Relaxed structures: Ta4Co6RhCu

Biaxial strain was applied to Ta4Co6RhCu in the (100) plane. Positive strain is tensile. Indices refer to the conventional cell of the ordered crystal (Cm). On the hexagonal axes of the simpler crystal in which Co and Rh aren't told apart, (100) is of the type {10-10}. The atoms and the rest of the lattice relaxed, so that the only stress is the imposed one.

Ta4Co6RhCu (Cm), -0.8% biaxial strain in the (100) plane, spin-polarized, relaxed in PBEsol:
{"group": "Cm", "cell": {"a": 8.426, "b": 4.723, "c": 7.603, "beta": 90.28}, "sites": [["Co", "2a", 0.0043, 0, 0.0044], ["Co", "2a", 0.1711, 0, 0.247], ["Co", "4b", 0.0794, 0.254, 0.7556], ["Co", "4b", 0.4148, 0.2475, 0.2489], ["Cu", "2a", 0.0104, 0, 0.4965], ["Rh", "2a", 0.3288, 0.5, 0.747], ["Ta", "2a", 0.1616, 0.5, 0.0594], ["Ta", "2a", 0.1665, 0.5, 0.4291], ["Ta", "2a", 0.3314, 0, 0.9459], ["Ta", "2a", 0.3375, 0, 0.5618]]}

Ta4Co6RhCu (Cm), -1.6% biaxial strain in the (100) plane, spin-polarized, relaxed in PBEsol:
{"group": "Cm", "cell": {"a": 8.487, "b": 4.685, "c": 7.542, "beta": 90.13}, "sites": [["Co", "2a", 0.0059, 0, 0.0045], ["Co", "2a", 0.171, 0, 0.2476], ["Co", "4b", 0.081, 0.2539, 0.7543], ["Co", "4b", 0.4134, 0.2477, 0.2488], ["Cu", "2a", 0.0095, 0, 0.4962], ["Rh", "2a", 0.3299, 0.5, 0.7487], ["Ta", "2a", 0.1604, 0.5, 0.0595], ["Ta", "2a", 0.1654, 0.5, 0.4301], ["Ta", "2a", 0.3323, 0, 0.946], ["Ta", "2a", 0.3368, 0, 0.5613]]}

Ta4Co6RhCu (Cm), -2.4% biaxial strain in the (100) plane, spin-polarized, relaxed in PBEsol:
{"group": "Cm", "cell": {"a": 8.554, "b": 4.647, "c": 7.48, "beta": 90.01}, "sites": [["Co", "2a", 0.0073, 0, 0.0047], ["Co", "2a", 0.1709, 0, 0.2481], ["Co", "4b", 0.0826, 0.2538, 0.7533], ["Co", "4b", 0.4117, 0.248, 0.2488], ["Cu", "2a", 0.0089, 0, 0.496], ["Rh", "2a", 0.331, 0.5, 0.7499], ["Ta", "2a", 0.1591, 0.5, 0.0594], ["Ta", "2a", 0.1644, 0.5, 0.4309], ["Ta", "2a", 0.3332, 0, 0.9461], ["Ta", "2a", 0.3366, 0, 0.5607]]}

Ta4Co6RhCu (Cm), -2.4% biaxial strain in the (100) plane, other dimensions held, spin-polarized, relaxed in PBEsol:
{"group": "Cm", "cell": {"a": 8.369, "b": 4.647, "c": 7.481, "beta": 90.47}, "sites": [["Co", "2a", 0.0059, 0, 0.0045], ["Co", "2a", 0.1711, 0, 0.2487], ["Co", "4b", 0.0807, 0.254, 0.7545], ["Co", "4b", 0.4139, 0.2477, 0.2486], ["Cu", "2a", 0.0093, 0, 0.4963], ["Rh", "2a", 0.3296, 0.5, 0.7478], ["Ta", "2a", 0.1614, 0.5, 0.0601], ["Ta", "2a", 0.1651, 0.5, 0.4297], ["Ta", "2a", 0.3317, 0, 0.9455], ["Ta", "2a", 0.3368, 0, 0.5613]]}
